Relaxed structures: CdHg2S2Se

Biaxial strain was applied to CdHg2S2Se in the (0001) plane. Positive strain is tensile. Indices refer to the conventional cell of the ordered crystal (R3m). The atoms and the rest of the lattice relaxed, so that the only stress is the imposed one.

CdHg2S2Se (R3m), relaxed in GAM (VASP):
{"group": "R3m", "cell": {"a": 4.358, "c": 32.03}, "sites": [["Cd", "3a", 0, 0, 0.4475], ["Hg", "3a", 0, 0, 0.222], ["Hg", "3a", 0, 0, 0.9974], ["S", "3a", 0, 0, 0.3041], ["S", "3a", 0, 0, 0.5288], ["Se", "3a", 0, 0, 0.0836]]}

CdHg2S2Se (R3m), relaxed in r2SCAN+D4 (VASP):
{"group": "R3m", "cell": {"a": 4.232, "c": 31.062}, "sites": [["Cd", "3a", 0, 0, 0.4472], ["Hg", "3a", 0, 0, 0.2219], ["Hg", "3a", 0, 0, 0.9973], ["S", "3a", 0, 0, 0.3045], ["S", "3a", 0, 0, 0.5291], ["Se", "3a", 0, 0, 0.0833]]}

CdHg2S2Se (R3m), relaxed in HSE06 (VASP):
{"group": "R3m", "cell": {"a": 4.245, "c": 31.182}, "sites": [["Cd", "3a", 0, 0, 0.4472], ["Hg", "3a", 0, 0, 0.222], ["Hg", "3a", 0, 0, 0.9974], ["S", "3a", 0, 0, 0.3045], ["S", "3a", 0, 0, 0.5292], ["Se", "3a", 0, 0, 0.0832]]}

CdHg2S2Se (R3m), relaxed in WC (SIESTA):
{"group": "R3m", "cell": {"a": 4.226, "c": 30.867}, "sites": [["Cd", "3a", 0, 0, 0.4477], ["Hg", "3a", 0, 0, 0.2214], ["Hg", "3a", 0, 0, 0.9968], ["S", "3a", 0, 0, 0.3045], ["S", "3a", 0, 0, 0.5296], ["Se", "3a", 0, 0, 0.0833]]}

CdHg2S2Se (R3m), -0.75% biaxial strain in the (0001) plane, relaxed in r2SCAN (VASP):
{"group": "R3m", "cell": {"a": 4.217, "c": 31.391}, "sites": [["Cd", "3a", 0, 0, 0.5525], ["Hg", "3a", 0, 0, 0.0023], ["Hg", "3a", 0, 0, 0.7777], ["S", "3a", 0, 0, 0.4713], ["S", "3a", 0, 0, 0.6959], ["Se", "3a", 0, 0, 0.917]]}

CdHg2S2Se (R3m), -0.75% biaxial strain in the (0001) plane, relaxed in PBEsol (VASP):
{"group": "R3m", "cell": {"a": 4.181, "c": 31.141}, "sites": [["Cd", "3a", 0, 0, 0.4477], ["Hg", "3a", 0, 0, 0.2223], ["Hg", "3a", 0, 0, 0.9976], ["S", "3a", 0, 0, 0.3041], ["S", "3a", 0, 0, 0.5288], ["Se", "3a", 0, 0, 0.0829]]}

CdHg2S2Se (R3m), -0.75% biaxial strain in the (0001) plane, relaxed in GAM (VASP):
{"group": "R3m", "cell": {"a": 4.326, "c": 32.203}, "sites": [["Cd", "3a", 0, 0, 0.4478], ["Hg", "3a", 0, 0, 0.2223], ["Hg", "3a", 0, 0, 0.9977], ["S", "3a", 0, 0, 0.3038], ["S", "3a", 0, 0, 0.5286], ["Se", "3a", 0, 0, 0.0832]]}

CdHg2S2Se (R3m), -0.75% biaxial strain in the (0001) plane, relaxed in r2SCAN+D4 (VASP):
{"group": "R3m", "cell": {"a": 4.2, "c": 31.283}, "sites": [["Cd", "3a", 0, 0, 0.4476], ["Hg", "3a", 0, 0, 0.2224], ["Hg", "3a", 0, 0, 0.9977], ["S", "3a", 0, 0, 0.3041], ["S", "3a", 0, 0, 0.5287], ["Se", "3a", 0, 0, 0.0829]]}

CdHg2S2Se (R3m), -0.75% biaxial strain in the (0001) plane, relaxed in HSE06 (VASP):
{"group": "R3m", "cell": {"a": 4.213, "c": 31.376}, "sites": [["Cd", "3a", 0, 0, 0.5525], ["Hg", "3a", 0, 0, 0.0023], ["Hg", "3a", 0, 0, 0.7776], ["S", "3a", 0, 0, 0.4712], ["S", "3a", 0, 0, 0.6959], ["Se", "3a", 0, 0, 0.9172]]}

CdHg2S2Se (R3m), -0.75% biaxial strain in the (0001) plane, relaxed in WC (SIESTA):
{"group": "R3m", "cell": {"a": 4.194, "c": 31.121}, "sites": [["Cd", "3a", 0, 0, 0.5519], ["Hg", "3a", 0, 0, 0.0027], ["Hg", "3a", 0, 0, 0.7781], ["S", "3a", 0, 0, 0.4709], ["S", "3a", 0, 0, 0.6959], ["Se", "3a", 0, 0, 0.9171]]}

CdHg2S2Se (R3m), -1.5% biaxial strain in the (0001) plane, relaxed in r2SCAN (VASP):
{"group": "R3m", "cell": {"a": 4.185, "c": 31.608}, "sites": [["Cd", "3a", 0, 0, 0.5521], ["Hg", "3a", 0, 0, 0.0018], ["Hg", "3a", 0, 0, 0.7772], ["S", "3a", 0, 0, 0.4717], ["S", "3a", 0, 0, 0.6963], ["Se", "3a", 0, 0, 0.9175]]}

CdHg2S2Se (R3m), -1.5% biaxial strain in the (0001) plane, relaxed in PBEsol (VASP):
{"group": "R3m", "cell": {"a": 4.15, "c": 31.356}, "sites": [["Cd", "3a", 0, 0, 0.5519], ["Hg", "3a", 0, 0, 0.002], ["Hg", "3a", 0, 0, 0.7773], ["S", "3a", 0, 0, 0.4716], ["S", "3a", 0, 0, 0.6963], ["Se", "3a", 0, 0, 0.9176]]}

CdHg2S2Se (R3m), -1.5% biaxial strain in the (0001) plane, relaxed in GAM (VASP):
{"group": "R3m", "cell": {"a": 4.293, "c": 32.377}, "sites": [["Cd", "3a", 0, 0, 0.552], ["Hg", "3a", 0, 0, 0.002], ["Hg", "3a", 0, 0, 0.7774], ["S", "3a", 0, 0, 0.4717], ["S", "3a", 0, 0, 0.6965], ["Se", "3a", 0, 0, 0.9171]]}

CdHg2S2Se (R3m), -1.5% biaxial strain in the (0001) plane, relaxed in r2SCAN+D4 (VASP):
{"group": "R3m", "cell": {"a": 4.168, "c": 31.508}, "sites": [["Cd", "3a", 0, 0, 0.5521], ["Hg", "3a", 0, 0, 0.0018], ["Hg", "3a", 0, 0, 0.7772], ["S", "3a", 0, 0, 0.4718], ["S", "3a", 0, 0, 0.6963], ["Se", "3a", 0, 0, 0.9175]]}

CdHg2S2Se (R3m), -1.5% biaxial strain in the (0001) plane, relaxed in HSE06 (VASP):
{"group": "R3m", "cell": {"a": 4.181, "c": 31.58}, "sites": [["Cd", "3a", 0, 0, 0.4478], ["Hg", "3a", 0, 0, 0.2228], ["Hg", "3a", 0, 0, 0.9981], ["S", "3a", 0, 0, 0.3038], ["S", "3a", 0, 0, 0.5285], ["Se", "3a", 0, 0, 0.0824]]}

CdHg2S2Se (R3m), -1.5% biaxial strain in the (0001) plane, relaxed in WC (SIESTA):
{"group": "R3m", "cell": {"a": 4.162, "c": 31.372}, "sites": [["Cd", "3a", 0, 0, 0.4484], ["Hg", "3a", 0, 0, 0.2224], ["Hg", "3a", 0, 0, 0.9978], ["S", "3a", 0, 0, 0.3037], ["S", "3a", 0, 0, 0.5286], ["Se", "3a", 0, 0, 0.0825]]}

CdHg2S2Se (R3m), -2.25% biaxial strain in the (0001) plane, relaxed in r2SCAN (VASP):
{"group": "R3m", "cell": {"a": 4.153, "c": 31.829}, "sites": [["Cd", "3a", 0, 0, 0.4482], ["Hg", "3a", 0, 0, 0.2232], ["Hg", "3a", 0, 0, 0.9986], ["S", "3a", 0, 0, 0.3033], ["S", "3a", 0, 0, 0.5278], ["Se", "3a", 0, 0, 0.0821]]}

CdHg2S2Se (R3m), -2.25% biaxial strain in the (0001) plane, relaxed in PBEsol (VASP):
{"group": "R3m", "cell": {"a": 4.118, "c": 31.576}, "sites": [["Cd", "3a", 0, 0, 0.5516], ["Hg", "3a", 0, 0, 0.0015], ["Hg", "3a", 0, 0, 0.7768], ["S", "3a", 0, 0, 0.472], ["S", "3a", 0, 0, 0.6967], ["Se", "3a", 0, 0, 0.918]]}

CdHg2S2Se (R3m), -2.25% biaxial strain in the (0001) plane, relaxed in GAM (VASP):
{"group": "R3m", "cell": {"a": 4.26, "c": 32.554}, "sites": [["Cd", "3a", 0, 0, 0.4483], ["Hg", "3a", 0, 0, 0.2229], ["Hg", "3a", 0, 0, 0.9983], ["S", "3a", 0, 0, 0.3032], ["S", "3a", 0, 0, 0.528], ["Se", "3a", 0, 0, 0.0826]]}

CdHg2S2Se (R3m), -2.25% biaxial strain in the (0001) plane, relaxed in r2SCAN+D4 (VASP):
{"group": "R3m", "cell": {"a": 4.137, "c": 31.735}, "sites": [["Cd", "3a", 0, 0, 0.4483], ["Hg", "3a", 0, 0, 0.2233], ["Hg", "3a", 0, 0, 0.9987], ["S", "3a", 0, 0, 0.3033], ["S", "3a", 0, 0, 0.5278], ["Se", "3a", 0, 0, 0.082]]}

CdHg2S2Se (R3m), -2.25% biaxial strain in the (0001) plane, relaxed in HSE06 (VASP):
{"group": "R3m", "cell": {"a": 4.149, "c": 31.783}, "sites": [["Cd", "3a", 0, 0, 0.5519], ["Hg", "3a", 0, 0, 0.0015], ["Hg", "3a", 0, 0, 0.7768], ["S", "3a", 0, 0, 0.4719], ["S", "3a", 0, 0, 0.6966], ["Se", "3a", 0, 0, 0.918]]}

CdHg2S2Se (R3m), -2.25% biaxial strain in the (0001) plane, relaxed in WC (SIESTA):
{"group": "R3m", "cell": {"a": 4.131, "c": 31.624}, "sites": [["Cd", "3a", 0, 0, 0.5513], ["Hg", "3a", 0, 0, 0.0017], ["Hg", "3a", 0, 0, 0.7771], ["S", "3a", 0, 0, 0.4718], ["S", "3a", 0, 0, 0.6968], ["Se", "3a", 0, 0, 0.9179]]}

CdHg2S2Se (R3m), -2.25% biaxial strain in the (0001) plane, other dimensions held, relaxed in r2SCAN (VASP):
{"group": "R3m", "cell": {"a": 4.153, "c": 31.176}, "sites": [["Cd", "3a", 0, 0, 0.4478], ["Hg", "3a", 0, 0, 0.2226], ["Hg", "3a", 0, 0, 0.998], ["S", "3a", 0, 0, 0.3039], ["S", "3a", 0, 0, 0.5285], ["Se", "3a", 0, 0, 0.0826]]}

CdHg2S2Se (R3m), -2.25% biaxial strain in the (0001) plane, other dimensions held, relaxed in PBEsol (VASP):
{"group": "R3m", "cell": {"a": 4.118, "c": 30.931}, "sites": [["Cd", "3a", 0, 0, 0.552], ["Hg", "3a", 0, 0, 0.0022], ["Hg", "3a", 0, 0, 0.7775], ["S", "3a", 0, 0, 0.4714], ["S", "3a", 0, 0, 0.6962], ["Se", "3a", 0, 0, 0.9175]]}

CdHg2S2Se (R3m), -2.25% biaxial strain in the (0001) plane, other dimensions held, relaxed in GAM (VASP):
{"group": "R3m", "cell": {"a": 4.26, "c": 32.029}, "sites": [["Cd", "3a", 0, 0, 0.4481], ["Hg", "3a", 0, 0, 0.2225], ["Hg", "3a", 0, 0, 0.9979], ["S", "3a", 0, 0, 0.3036], ["S", "3a", 0, 0, 0.5284], ["Se", "3a", 0, 0, 0.0828]]}

CdHg2S2Se (R3m), -2.25% biaxial strain in the (0001) plane, other dimensions held, relaxed in r2SCAN+D4 (VASP):
{"group": "R3m", "cell": {"a": 4.137, "c": 31.063}, "sites": [["Cd", "3a", 0, 0, 0.4479], ["Hg", "3a", 0, 0, 0.2227], ["Hg", "3a", 0, 0, 0.998], ["S", "3a", 0, 0, 0.3039], ["S", "3a", 0, 0, 0.5285], ["Se", "3a", 0, 0, 0.0825]]}

CdHg2S2Se (R3m), -2.25% biaxial strain in the (0001) plane, other dimensions held, relaxed in HSE06 (VASP):
{"group": "R3m", "cell": {"a": 4.149, "c": 31.182}, "sites": [["Cd", "3a", 0, 0, 0.5522], ["Hg", "3a", 0, 0, 0.0021], ["Hg", "3a", 0, 0, 0.7774], ["S", "3a", 0, 0, 0.4714], ["S", "3a", 0, 0, 0.6961], ["Se", "3a", 0, 0, 0.9176]]}

CdHg2S2Se (R3m), -2.25% biaxial strain in the (0001) plane, other dimensions held, relaxed in WC (SIESTA):
{"group": "R3m", "cell": {"a": 4.131, "c": 30.869}, "sites": [["Cd", "3a", 0, 0, 0.5517], ["Hg", "3a", 0, 0, 0.0026], ["Hg", "3a", 0, 0, 0.7779], ["S", "3a", 0, 0, 0.4711], ["S", "3a", 0, 0, 0.6961], ["Se", "3a", 0, 0, 0.9174]]}
